Relaxed structures: Si6GeC5

One point defect at a time was put into Si6GeC5: Ge-on-C antisite (site 1 of 2); Si-on-C antisite (site 1 of 2); C-on-Si antisite (site 1 of 3). The perfect cell has 36 atoms. Its lattice was held, and the atoms relaxed.

A neutral Ge-on-C antisite (site 1 of 2) in Si6GeC5 (P31m), 36-atom cell, relaxed in PBE (GPAW):
{"group": "R3", "cell": {"a": 9.694, "c": 15.944}, "sites": [["C", "3a", 0, 0, 0.5979], ["C", "3a", 0, 0, 0.9291], ["C", "9b", 0.013, 0.3345, 0.597], ["C", "9b", 0.213, 0.4446, 0.1028], ["C", "9b", 0.2141, 0.4447, 0.7574], ["C", "9b", 0.2178, 0.103, 0.7632], ["Ge", "3a", 0, 0, 0.2669], ["Ge", "9b", 0.0095, 0.6684, 0.9323], ["Si", "3a", 0, 0, 0.0515], ["Si", "3a", 0, 0, 0.4063], ["Si", "3a", 0, 0, 0.7199], ["Si", "9b", 0.0018, 0.3334, 0.3841], ["Si", "9b", 0.0025, 0.6682, 0.075], ["Si", "9b", 0.1811, 0.4337, 0.8745], ["Si", "9b", 0.2041, 0.4588, 0.2217], ["Si", "9b", 0.2069, 0.0881, 0.8847]]}

A neutral Si-on-C antisite (site 1 of 2) in Si6GeC5 (P31m), 36-atom cell, relaxed in PBE (GPAW):
{"group": "R3", "cell": {"a": 9.694, "c": 15.944}, "sites": [["C", "3a", 0, 0, 0.598], ["C", "3a", 0, 0, 0.9294], ["C", "9b", 0.0142, 0.3345, 0.597], ["C", "9b", 0.2131, 0.445, 0.1024], ["C", "9b", 0.2143, 0.4447, 0.7579], ["C", "9b", 0.2177, 0.1031, 0.7633], ["Ge", "9b", 0.0117, 0.6679, 0.9323], ["Si", "3a", 0, 0, 0.0518], ["Si", "3a", 0, 0, 0.2657], ["Si", "3a", 0, 0, 0.404], ["Si", "3a", 0, 0, 0.72], ["Si", "9b", 0.0019, 0.3339, 0.3843], ["Si", "9b", 0.0023, 0.6681, 0.0751], ["Si", "9b", 0.1808, 0.437, 0.8753], ["Si", "9b", 0.2042, 0.4594, 0.2214], ["Si", "9b", 0.2068, 0.0894, 0.8848]]}

A neutral C-on-Si antisite (site 1 of 3) in Si6GeC5 (P31m), 36-atom cell, relaxed in PBE (GPAW):
{"group": "R3m", "cell": {"a": 9.694, "c": 15.944}, "sites": [["C", "3a", 0, 0, 0.7373], ["C", "9b", 0.2066, 0.1033, 0.7604], ["C", "9b", 0.2173, 0.4347, 0.7642], ["C", "9b", 0.2181, 0.4362, 0.0986], ["C", "18c", 0.0017, 0.3343, 0.5959], ["Ge", "3a", 0, 0, 0.265], ["Ge", "3a", 0, 0, 0.6108], ["Ge", "3a", 0, 0, 0.9337], ["Si", "3a", 0, 0, 0.0764], ["Si", "3a", 0, 0, 0.4082], ["Si", "9b", 0.2054, 0.4109, 0.8848], ["Si", "9b", 0.2073, 0.4147, 0.2199], ["Si", "9b", 0.2085, 0.417, 0.5488], ["Si", "18c", 0.0028, 0.3305, 0.7188]]}
